Ta3Ga2B2 (Immm)

This crystal was built from Ta3B4 (Immm) by replacing 50% of the B by Ga in an ordered pattern.

Method
r2SCAN: meta-GGA DFT (our DFT code), gave the structure
PBEsol: plane-wave DFT (our DFT code), relaxed for itself
PET-OMAD-S: machine-learned potential, relaxed for itself
HSE12: hybrid DFT (our DFT code), relaxed for itself

Computing times, on virtual CPUs of a shared AMD EPYC server
Method | k-points | One run
r2SCAN (our DFT code) | 12×12×12 | 2.3 min on 1 CPU
r2SCAN (GPAW) | 12×12×12 | not given
PBEsol (our DFT code) | 12×12×12 | 73 s on 1 CPU
r2SCAN+SOC (our DFT code) | 12×12×12 | 1.7 min on 2 CPUs
HSE12 (our DFT code) | 10×10×10 | 44 s on 12 CPUs
HSE06 (our DFT code) | 10×10×10 | 44 s on 12 CPUs
PET-OMAD-S | n/a | under 1 s on 1 CPU
One run is the wall time to compute the 7-atom cell from scratch, at fixed geometry with those k-points, plus any analysis of its bands, orbitals and charges, which differs between methods.

HSE12 tends to make a metal's bands too wide and its moments too large, so a GGA is often nearer to measurement. HSE12 is a refit of the screened hybrid HSE06, with more exact exchange. The density of states is a broadened average over interpolated bands, and can be 20% or more from the value at the Fermi level itself.

Structure
data_Ta3Ga2B2
_symmetry_space_group_name_H-M 'Immm'
_symmetry_Int_Tables_number 71
_cell_length_a 3.468
_cell_length_b 3.542
_cell_length_c 14.958
_cell_angle_alpha 90
_cell_angle_beta 90
_cell_angle_gamma 90
loop_
_atom_site_label
_atom_site_fract_x
_atom_site_fract_y
_atom_site_fract_z
B1 0 0 0.4433
Ga1 0.5 0 0.1381
Ta1 0 0 0
Ta2 0 0.5 0.1857

Stability
At 0 K, r2SCAN finds no imaginary vibration at the zone centre.

Properties
Property | Method and value
Formation energy (eV/atom) | r2SCAN gives −0.259, PBEsol gives −0.259, PET-OMAD-S gives −0.269
Volume per atom (Å³) | r2SCAN gives 13.12, PBEsol gives 12.96, PET-OMAD-S gives 12.99, HSE12 gives 13.08
Bulk modulus (GPa) | PBEsol gives 227, PET-OMAD-S gives 209
Density of states within 0.4 eV of E_F (states/eV per atom) | r2SCAN gives 0.33, PBEsol gives 0.35, HSE12 gives 0.28
Shear modulus (GPa) | PBEsol gives 124, PET-OMAD-S gives 106
Debye temperature from elasticity (K) | PBEsol gives 437, PET-OMAD-S gives 405

It has no band gap in r2SCAN, and the states at the Fermi level are mainly Ta d. It has none in HSE12 or HSE06 either.